Computed properties of Hg4S3Te (Amm2)

This crystal was built from Cd4S3Te (Amm2; itself made from CdS by substitution) by replacing Cd by Hg.

We optimised the atoms and lattice with plane-wave r2SCAN in our DFT code, keeping the symmetry. For comparison we relaxed it with PBEsol (our DFT code), r2SCAN+D3(BJ)+SOC (our DFT code) and the machine-learned potential PET-MAD-S 1.6.

Computing times, on virtual CPUs of a shared AMD EPYC server
Method | k-points | One run
r2SCAN (our DFT code) | 6×4×4 | 66 s on 1 CPU
r2SCAN (VASP) | 6×4×4 | not given
PBEsol (our DFT code) | 6×4×4 | 45 s on 1 CPU
OFR2 (VASP) | 6×4×4 | not given
r2SCAN+D3(BJ)+SOC (our DFT code) | 6×4×4 | 1.8 min on 2 CPUs
HISS (our DFT code) | 4×3×3 | 1.7 min on 2 CPUs
HSE06 (VASP) | 4×3×3 | not given
PET-MAD-S 1.6 | n/a | under 1 s on 1 CPU
One run is the wall time to compute the 8-atom cell from scratch, at fixed geometry with those k-points, plus any analysis of its bands, orbitals and charges, which differs between methods. Semilocal runs correct the energies, forces and stresses of HISS (our DFT code) and HSE06 (VASP) for a coarse k-mesh, and a single run's time leaves them out.

The formation energy's elemental references include the S8 molecule.

{"space_group": "Amm2 (No. 38)", "abc_angstrom": [4.306, 8.628, 12.19], "angles": [90, 90, 90], "sites": [["S", "4d", 0, 0.254, 0.3753], ["S", "2b", 0.5, 0, 0.1256], ["Hg", "2a", 0, 0, 0.0032], ["Hg", "2a", 0, 0, 0.482], ["Hg", "4e", 0.5, 0.2365, 0.2566], ["Te", "2b", 0.5, 0, 0.6255]]}

Property | r2SCAN | PBEsol | r2SCAN+D3(BJ)+SOC | PET-MAD-S 1.6
Formation energy (eV/atom) | −0.189 | −0.156 | −0.237 | −0.192
Volume per atom (Å³) | 28.30 | 27.53 | 27.52 | 28.38
Bulk modulus (GPa) | n/a | n/a | n/a | 49
Highest TO phonon at Γ (cm⁻¹) | 260 | 263 | n/a | 263

It has no band gap in r2SCAN. The force field Stillinger-Weber disagrees on the highest TO phonon at Γ, giving 339 cm⁻¹.

At 0 K, r2SCAN finds a vibration that is very soft or unstable.